Relaxed structures: Sn5O6

A uniaxial stress strained Sn5O6 along [001]. Positive strain is tensile. The atoms and the rest of the lattice relaxed, so that the only stress is the imposed one.

Sn5O6 (P21/c), relaxed in rev-vdW-DF2 (VASP):
{"group": "P2_1/c", "cell": {"a": 13.731, "b": 4.914, "c": 5.846, "beta": 91.9}, "sites": [["O", "4e", 0.0445, 0.6768, 0.3687], ["O", "4e", 0.361, 0.1753, 0.9646], ["O", "4e", 0.4428, 0.6978, 0.2091], ["Sn", "2b", 0.5, 0, 0], ["Sn", "4e", 0.0983, 0.0022, 0.1798], ["Sn", "4e", 0.3059, 0.5022, 0.1521]]}

Sn5O6 (P21/c), +1.2% uniaxial strain along [001], relaxed in rev-vdW-DF2 (VASP):
{"group": "P2_1/c", "cell": {"a": 13.727, "b": 4.876, "c": 5.915, "beta": 92.42}, "sites": [["O", "4e", 0.0444, 0.6785, 0.3709], ["O", "4e", 0.3611, 0.1771, 0.9621], ["O", "4e", 0.4427, 0.6995, 0.2104], ["Sn", "2b", 0.5, 0, 0], ["Sn", "4e", 0.0985, 0.0019, 0.1799], ["Sn", "4e", 0.3058, 0.5021, 0.1517]]}

Sn5O6 (P21/c), +2.4% uniaxial strain along [001], relaxed in rev-vdW-DF2 (VASP):
{"group": "P2_1/c", "cell": {"a": 13.713, "b": 4.836, "c": 5.985, "beta": 92.96}, "sites": [["O", "4e", 0.0445, 0.6797, 0.3726], ["O", "4e", 0.361, 0.1786, 0.9597], ["O", "4e", 0.4425, 0.7009, 0.2112], ["Sn", "2b", 0.5, 0, 0], ["Sn", "4e", 0.0987, 0.0016, 0.18], ["Sn", "4e", 0.3055, 0.502, 0.1511]]}

Sn5O6 (P21/c), +3.6% uniaxial strain along [001], relaxed in rev-vdW-DF2 (VASP):
{"group": "P2_1/c", "cell": {"a": 13.709, "b": 4.798, "c": 6.055, "beta": 93.48}, "sites": [["O", "4e", 0.0446, 0.6803, 0.374], ["O", "4e", 0.3609, 0.1797, 0.9575], ["O", "4e", 0.4425, 0.7019, 0.2118], ["Sn", "2b", 0.5, 0, 0], ["Sn", "4e", 0.0988, 0.001, 0.18], ["Sn", "4e", 0.3054, 0.5018, 0.1506]]}

Sn5O6 (P21/c), +3.6% uniaxial strain along [001], other dimensions held, relaxed in rev-vdW-DF2 (VASP):
{"group": "P2_1/c", "cell": {"a": 13.737, "b": 4.915, "c": 6.056, "beta": 91.98}, "sites": [["O", "4e", 0.0427, 0.6824, 0.3736], ["O", "4e", 0.3623, 0.1772, 0.9636], ["O", "4e", 0.4434, 0.7014, 0.2147], ["Sn", "2b", 0.5, 0, 0], ["Sn", "4e", 0.0978, 0.5053, 0.6762], ["Sn", "4e", 0.3082, 0.0017, 0.6568]]}
